Relaxed structures: PtTe5

In PtTe5, every Pt atom was replaced by Ti, Ru or Pd. Each began in the structure of PtTe5, and the atoms and the lattice relaxed within its symmetry.

PtTe5 (Cmmm), relaxed in PBEsol (GPAW):
{"group": "Cmmm", "cell": {"a": 4.013, "b": 14.41, "c": 5.945}, "sites": [["Pt", "2a", 0, 0, 0], ["Te", "2d", 0, 0, 0.5], ["Te", "4i", 0, 0.3776, 0], ["Te", "4j", 0, 0.3439, 0.5]]}

PtTe5 (Cmmm), relaxed in vdW-DF3-opt2 (Quantum ESPRESSO):
{"group": "Cmmm", "cell": {"a": 4.051, "b": 14.531, "c": 6.028}, "sites": [["Pt", "2a", 0, 0, 0], ["Te", "2d", 0, 0, 0.5], ["Te", "4i", 0, 0.377, 0], ["Te", "4j", 0, 0.3445, 0.5]]}

TiTe5 (Cmmm), spin-polarized, relaxed in r2SCAN (VASP):
{"group": "Cmmm", "cell": {"a": 4.065, "b": 14.675, "c": 6.043}, "sites": [["Te", "2d", 0, 0, 0.5], ["Te", "4i", 0, 0.3648, 0], ["Te", "4j", 0, 0.3308, 0.5], ["Ti", "2a", 0, 0, 0]]}

RuTe5 (Cmmm), relaxed in vdW-DF3-opt2 (Quantum ESPRESSO):
{"group": "Cmmm", "cell": {"a": 4.045, "b": 14.197, "c": 5.889}, "sites": [["Ru", "2a", 0, 0, 0], ["Te", "2d", 0, 0, 0.5], ["Te", "4i", 0, 0.3779, 0], ["Te", "4j", 0, 0.3335, 0.5]]}

RuTe5 (Cmmm), relaxed in r2SCAN (VASP):
{"group": "Cmmm", "cell": {"a": 4.065, "b": 14.318, "c": 5.885}, "sites": [["Ru", "2a", 0, 0, 0], ["Te", "2d", 0, 0, 0.5], ["Te", "4i", 0, 0.38, 0], ["Te", "4j", 0, 0.3358, 0.5]]}

PdTe5 (Cmmm), relaxed in PBEsol (GPAW):
{"group": "Cmmm", "cell": {"a": 4.05, "b": 14.257, "c": 5.918}, "sites": [["Pd", "2a", 0, 0, 0], ["Te", "2d", 0, 0, 0.5], ["Te", "4i", 0, 0.3749, 0], ["Te", "4j", 0, 0.3448, 0.5]]}

PdTe5 (Cmmm), relaxed in r2SCAN (VASP):
{"group": "Cmmm", "cell": {"a": 4.076, "b": 15.209, "c": 6.024}, "sites": [["Pd", "2a", 0, 0, 0], ["Te", "2d", 0, 0, 0.5], ["Te", "4i", 0, 0.3816, 0], ["Te", "4j", 0, 0.3551, 0.5]]}
